Crystal record: CoNi4 (R-3m)

The starting structure is that of Ni (Fm-3m), with 1/5 of the Ni replaced by Co in one ordered arrangement.

Structure relaxed by PBEsol in the program VASP. Also run on that structure: r2SCAN-L (VASP). Relaxed separately: the machine-learned potential SevenNet-l3i5.

Computing times, on virtual CPUs of a shared AMD EPYC server
Method | k-points | One run
PBEsol (VASP) | 17×17×17 | not given
r2SCAN-L (VASP) | 17×17×17 | not given
SevenNet-l3i5 | n/a | under 1 s on 1 CPU
PBEsol+DMFT (w2dynamics) | 16×16×16 | 14 min on 16 CPUs
One run is the wall time to compute the 5-atom cell from scratch, at fixed geometry with those k-points, plus any analysis of its bands, orbitals and charges, which differs between methods. DMFT's k-points and times are for primitive cells, which can have fewer atoms, and one run covers its bands and all the iterations of its loop.

r2SCAN-L is an orbital-free form of r2SCAN, which takes the density's Laplacian in place of the kinetic energy density. The density of states is a broadened average over interpolated bands, and can be 20% or more from the value at the Fermi level itself. Bulk CoNi4 was computed with parallel spins. At its relaxed geometry under PBEsol, one antiparallel start ends about 80 meV per magnetic atom higher, and no other order was tried. The k-mesh alone can make changes of about 3% in the density of states, so its trend here is hardly resolved.

The crystal is trigonal (R-3m). Its primitive cell in JSON:
{"lattice_angstrom": [[0.0, -1.223, 2.1182], [0.0, -1.223, -2.1182], [10.0082, 1.223, -0.7061]], "species": ["Co", "Ni", "Ni", "Ni", "Ni"], "fractional": [[0.0, 0.0, 0.0], [0.6, 0.8, 0.4], [0.7991, 0.3996, 0.1987], [0.2009, 0.6004, 0.8013], [0.4, 0.2, 0.6]]}

Formation energy (eV/atom): PBEsol gives −0.001, SevenNet-l3i5 gives −0.012
Spin moment per atom (μB): PBEsol gives 0.83, r2SCAN-L gives 0.86
Volume per atom (Å³): PBEsol gives 10.37, SevenNet-l3i5 gives 10.78
Bulk modulus (GPa): SevenNet-l3i5 gives 225
Density of states at E_F (states/eV per atom): PBEsol gives 1.35, r2SCAN-L gives 1.23

It has no band gap in PBEsol, and the states at the Fermi level are mainly Ni d. Dynamical mean-field theory (PBEsol+DMFT in w2dynamics; U = 7.3 eV and J = 0.88 eV on Co d; U = 8.5 eV and J = 0.93 eV on Ni d) describes the paramagnet at 600 K. Such results depend on U and J. The paramagnet is a Fermi liquid. It has a mass enhancement of 2.2 and unscreened d moments of up to 0.9 μB.

At 0 K, SevenNet-l3i5 finds no imaginary vibration in a supercell of 80 atoms.